Relaxed structures: InGaSb2

In InGaSb2, one In atom in 8 was replaced by Si, Cd or Hg. All runs used one cell of 32 atoms, in which the atoms and the lattice relaxed.

InGaSb2 (C222), relaxed in r2SCAN (VASP):
{"group": "C222", "cell": {"a": 3.24, "b": 7.89, "c": 8.008}, "sites": [["Ga", "2a", 0, 0, 0], ["In", "2c", 0, 0.5, 0.5], ["Sb", "4k", 0.25, 0.25, 0.7695]]}

InGaSb2 (C222), relaxed in PBEsol (VASP):
{"group": "C222", "cell": {"a": 3.183, "b": 7.849, "c": 7.943}, "sites": [["Ga", "2a", 0, 0, 0], ["In", "2c", 0, 0.5, 0.5], ["Sb", "4k", 0.25, 0.25, 0.7691]]}

Si substituting for In in InGaSb2 (C222), 1 in 8, relaxed in r2SCAN (VASP):
{"group": "F222", "cell": {"a": 12.95, "b": 15.766, "c": 15.868}, "sites": [["Ga", "4c", 0.25, 0.25, 0.25], ["Ga", "4d", 0.25, 0.25, 0.75], ["Ga", "8j", 0.0282, 0.25, 0.75], ["Ga", "16k", 0.1102, 0.0003, 0.7503], ["In", "4b", 0, 0, 0.5], ["In", "8e", 0.2324, 0, 0], ["In", "16k", 0.1292, 0.2492, 0.5003], ["Sb", "16k", 0.0518, 0.1209, 0.8755], ["Sb", "16k", 0.0559, 0.129, 0.3659], ["Sb", "16k", 0.1846, 0.1245, 0.1384], ["Sb", "16k", 0.1858, 0.1197, 0.6344], ["Si", "4a", 0, 0, 0]]}

Si substituting for In in InGaSb2 (C222), 1 in 8, relaxed in PBEsol (VASP):
{"group": "F222", "cell": {"a": 12.694, "b": 15.689, "c": 15.756}, "sites": [["Ga", "4c", 0.25, 0.25, 0.25], ["Ga", "4d", 0.25, 0.25, 0.75], ["Ga", "8j", 0.0216, 0.25, 0.75], ["Ga", "16k", 0.1232, 0.0004, 0.7507], ["In", "4b", 0, 0, 0.5], ["In", "8e", 0.2352, 0, 0], ["In", "16k", 0.1259, 0.2492, 0.5005], ["Sb", "16k", 0.0553, 0.1188, 0.8737], ["Sb", "16k", 0.06, 0.1266, 0.3642], ["Sb", "16k", 0.1879, 0.1262, 0.1356], ["Sb", "16k", 0.1885, 0.1225, 0.6331], ["Si", "4a", 0, 0, 0]]}

Cd substituting for In in InGaSb2 (C222), 1 in 8, relaxed in r2SCAN (VASP):
{"group": "F222", "cell": {"a": 12.938, "b": 15.762, "c": 15.988}, "sites": [["Cd", "4a", 0, 0, 0], ["Ga", "4c", 0.25, 0.25, 0.25], ["Ga", "4d", 0.25, 0.25, 0.75], ["Ga", "8j", 0.0048, 0.25, 0.75], ["Ga", "16k", 0.1248, 0.0001, 0.2508], ["In", "4b", 0, 0, 0.5], ["In", "8e", 0.2488, 0, 0], ["In", "16k", 0.1249, 0.25, 0.5002], ["Sb", "16k", 0.0622, 0.1256, 0.3651], ["Sb", "16k", 0.0624, 0.1231, 0.8664], ["Sb", "16k", 0.1866, 0.1251, 0.1349], ["Sb", "16k", 0.1881, 0.1247, 0.6342]]}

Cd substituting for In in InGaSb2 (C222), 1 in 8, relaxed in PBEsol (VASP):
{"group": "F222", "cell": {"a": 12.712, "b": 15.668, "c": 15.891}, "sites": [["Cd", "4a", 0, 0, 0], ["Ga", "4c", 0.25, 0.25, 0.25], ["Ga", "4d", 0.25, 0.25, 0.75], ["Ga", "8j", 0.0094, 0.25, 0.75], ["Ga", "16k", 0.124, 0, 0.7493], ["In", "4b", 0, 0, 0.5], ["In", "8e", 0.2476, 0, 0], ["In", "16k", 0.1252, 0.2498, 0.5003], ["Sb", "16k", 0.0618, 0.1225, 0.8675], ["Sb", "16k", 0.0621, 0.1261, 0.3648], ["Sb", "16k", 0.1869, 0.1251, 0.1351], ["Sb", "16k", 0.1884, 0.1245, 0.6342]]}

Hg substituting for In in InGaSb2 (C222), 1 in 8, relaxed in r2SCAN (VASP):
{"group": "F222", "cell": {"a": 12.925, "b": 15.768, "c": 16.023}, "sites": [["Ga", "4c", 0.25, 0.25, 0.25], ["Ga", "4d", 0.25, 0.25, 0.75], ["Ga", "8j", 0.0092, 0.25, 0.75], ["Ga", "16k", 0.115, 0.0002, 0.7496], ["Hg", "4a", 0, 0, 0], ["In", "4b", 0, 0, 0.5], ["In", "8e", 0.2462, 0, 0], ["In", "16k", 0.1271, 0.2498, 0.9998], ["Sb", "16k", 0.0603, 0.1262, 0.8665], ["Sb", "16k", 0.0613, 0.1273, 0.366], ["Sb", "16k", 0.1854, 0.1238, 0.1366], ["Sb", "16k", 0.1869, 0.1229, 0.6354]]}

Hg substituting for In in InGaSb2 (C222), 1 in 8, relaxed in PBEsol (VASP):
{"group": "F222", "cell": {"a": 12.709, "b": 15.665, "c": 15.909}, "sites": [["Ga", "4c", 0.25, 0.25, 0.25], ["Ga", "4d", 0.25, 0.25, 0.75], ["Ga", "8j", 0.0107, 0.25, 0.75], ["Ga", "16k", 0.1218, 0, 0.7495], ["Hg", "4a", 0, 0, 0], ["In", "4b", 0, 0, 0.5], ["In", "8e", 0.245, 0, 0], ["In", "16k", 0.1255, 0.2497, 0.9996], ["Sb", "16k", 0.0606, 0.1239, 0.8668], ["Sb", "16k", 0.0618, 0.1266, 0.3651], ["Sb", "16k", 0.1873, 0.125, 0.1356], ["Sb", "16k", 0.1884, 0.1239, 0.6343]]}
